Pb8Cd2S5Te5 (Cm)

The starting structure is that of Pb4SnS5 (I4/mmm), with Sn replaced by Cd and half of the S replaced by Te in one ordered arrangement.

Method
PBE: plane-wave DFT (VASP), gave the structure
HSE06@PBE: hybrid DFT (GPAW), at the PBE geometry

Computing times, on virtual CPUs of a shared server
Method | k-points | One run
PBE (VASP) | 4×2×4 | not given
r2SCAN (VASP) | 4×2×4 | not given
HSE06@PBE (GPAW) | 3×1×3 | 14 min on 8 CPUs
One run is the wall time to compute the 20-atom cell from scratch, at fixed geometry with those k-points, plus any analysis of its bands, orbitals and charges, which differs between methods.

The HSE06@PBE k-mesh misses a band edge, which was reached by a step of 0.11 eV along the PBE bands. Spin-orbit coupling is left out of the properties listed below, though the crystal holds Pb and Te. The formation energy's elemental references include the S8 molecule.

Structure
The crystal is monoclinic (Cm). Its primitive cell in POSCAR format:
Pb8Cd2S5Te5
1.0
0 4.3922 0
1.6067 0 -8.9317
-15.9127 -2.1961 -0.026
S Cd Te Pb
5 2 5 8
Direct
0.4999 0.797 0.9998
0.2961 0.6722 0.5922
0.8908 0.9614 0.7816
0.6919 0.8653 0.3839
0.0971 0.0615 0.1941
0.0145 0.9542 0.0289
0.0001 0.4297 0.0001
0.0901 0.5539 0.1803
0.4978 0.2148 0.9956
0.2956 0.1698 0.5912
0.9121 0.4768 0.8243
0.7013 0.3701 0.4026
0.5995 0.8045 0.1989
0.2054 0.6208 0.4108
0.8022 0.8848 0.6045
0.4117 0.7259 0.8233
0.5989 0.2734 0.1977
0.195 0.0727 0.39
0.8027 0.4227 0.6054
0.3973 0.1687 0.7947

Properties
Property | PBE | HSE06@PBE
Band gap (eV) | 0.83 | 1.20
Formation energy (eV/atom) | −0.424 | n/a
Volume per atom (Å³) | 31.22 | n/a
Harmonic-mean electron mass (m_e) | 0.267 | n/a

In PBE the gap is indirect; the valence edge is mainly Te p, Pb s and S p.

Stability
At 0 K, the machine-learned potential SevenNet-0 finds a vibration that is very soft or unstable.